Relaxed structures: InGa4AlN6

One point defect at a time was put into InGa4AlN6: Ga vacancy (site 2 of 4); Ga vacancy (site 3 of 4); Ga vacancy (site 4 of 4). The perfect cell has 36 atoms. Its lattice was held, and the atoms relaxed.

InGa4AlN6 (Cm), relaxed in LDA (VASP):
{"group": "Cm", "cell": {"a": 11.81, "b": 3.195, "c": 7.629, "beta": 105.3}, "sites": [["Al", "2a", 0.0592, 0.5, 0.1042], ["Ga", "2a", 0.1134, 0.5, 0.7278], ["Ga", "2a", 0.2194, 0, 0.4466], ["Ga", "2a", 0.2766, 0, 0.0518], ["Ga", "2a", 0.389, 0.5, 0.7833], ["In", "2a", 0.4437, 0.5, 0.386], ["N", "2a", 0.1046, 0, 0.5847], ["N", "2a", 0.1507, 0, 0.1794], ["N", "2a", 0.2629, 0.5, 0.9055], ["N", "2a", 0.3111, 0.5, 0.524], ["N", "2a", 0.4322, 0, 0.2071], ["N", "2a", 0.4874, 0, 0.8497]]}

A neutral Ga vacancy (site 2 of 4) in InGa4AlN6 (Cm), 36-atom cell, spin-polarized, relaxed in LDA (VASP):
35
Lattice="-5.905 -4.7931 0.0058 5.905 -4.7931 -0.0058 -2.0058 0 7.3604" pbc="T T T"
Ga 3.137 -6.4 0.359
Ga -2.741 -4.793 0.385
Ga 3.137 -3.186 0.359
Al 0.483 -7.986 0.765
Al 0.528 -4.793 0.764
Al 0.483 -1.6 0.765
N 1.424 -6.394 1.314
N -4.492 -4.793 1.328
N 1.424 -3.192 1.314
N -1.231 -7.977 1.523
N -1.205 -4.793 1.517
N -1.231 -1.609 1.523
In 4.486 -4.793 2.828
In -1.426 -6.368 2.861
In -1.426 -3.218 2.861
Ga 1.712 -6.384 3.281
Ga -4.213 -4.793 3.297
Ga 1.712 -3.202 3.281
N 2.641 -4.793 3.842
N -3.271 -6.385 3.853
N -3.271 -3.201 3.853
N 0.095 -6.536 4.216
N 0.095 -3.05 4.216
N -5.842 -4.793 4.317
Ga -0.131 -7.981 5.378
Ga -0.131 -1.605 5.378
Ga 3.019 -4.793 5.745
Ga -2.887 -6.402 5.756
Ga -2.887 -3.184 5.756
N -1.858 -7.989 6.254
N -2.048 -4.793 6.35
N -1.858 -1.597 6.254
N -4.628 -6.387 6.673
N -4.628 -3.2 6.673
N 1.407 -4.793 6.76

A neutral Ga vacancy (site 3 of 4) in InGa4AlN6 (Cm), 36-atom cell, spin-polarized, relaxed in LDA (VASP):
35
Lattice="-5.905 -4.7931 0.0058 5.905 -4.7931 -0.0058 -2.0058 0 7.3604" pbc="T T T"
Ga 3.171 -6.412 0.389
Ga -2.728 -4.793 0.378
Ga 3.171 -3.174 0.389
Al 0.528 -4.793 0.739
Al 0.484 -8.009 0.78
Al 0.484 -1.577 0.78
N 1.412 -6.414 1.326
N -4.47 -4.793 1.329
N 1.412 -3.173 1.326
N -1.216 -8.007 1.539
N -1.193 -4.793 1.512
N -1.216 -1.579 1.539
In -1.435 -6.39 2.831
In -1.435 -3.197 2.831
In 4.457 -4.793 2.889
Ga 1.684 -6.413 3.284
Ga -4.204 -4.793 3.288
Ga 1.684 -3.173 3.284
N 2.551 -4.793 3.634
N -3.278 -6.385 3.848
N -3.278 -3.201 3.848
N 0.064 -6.398 4.288
N -5.83 -4.793 4.324
N 0.064 -3.189 4.288
Ga -0.134 -4.793 5.316
Ga -0.114 -7.982 5.365
Ga -0.114 -1.604 5.365
Ga -2.887 -6.404 5.75
Ga -2.887 -3.182 5.75
N -1.872 -4.793 6.23
N -1.73 -7.79 6.315
N -1.73 -1.796 6.315
N -4.596 -6.388 6.666
N -4.596 -3.199 6.666
N 1.011 -4.793 6.798

A neutral Ga vacancy (site 4 of 4) in InGa4AlN6 (Cm), 36-atom cell, spin-polarized, relaxed in LDA (VASP):
35
Lattice="-5.905 -4.7931 0.0058 5.905 -4.7931 -0.0058 -2.0058 0 7.3604" pbc="T T T"
Ga 3.127 -6.391 0.355
Ga -2.733 -4.808 0.395
Ga 3.172 -3.18 0.389
Al 0.492 -8.007 0.771
Al 0.492 -4.775 0.771
Al 0.486 -1.598 0.765
N 1.369 -6.391 1.05
N -4.484 -4.809 1.32
N 1.421 -3.18 1.314
N -1.212 -8.009 1.539
N -1.212 -4.773 1.539
N -1.237 -1.598 1.511
In -1.33 -6.391 2.842
In 4.393 -4.822 2.845
In -1.512 -3.166 2.851
Ga -4.232 -4.805 3.277
Ga 1.673 -3.183 3.271
N -3.238 -6.391 3.834
N 2.665 -4.632 3.929
N -3.24 -3.357 3.935
N -5.863 -4.815 4.29
N 0.042 -3.173 4.284
N -0.032 -6.391 4.437
Ga -0.088 -8.024 5.365
Ga -0.088 -4.758 5.365
Ga -0.12 -1.598 5.361
Ga -2.847 -6.391 5.747
Ga 3.015 -4.805 5.771
Ga -2.89 -3.184 5.777
N -1.844 -8.002 6.249
N -1.844 -4.78 6.249
N -1.852 -1.598 6.261
N -4.593 -6.391 6.657
N 1.308 -4.769 6.676
N -4.597 -3.22 6.681
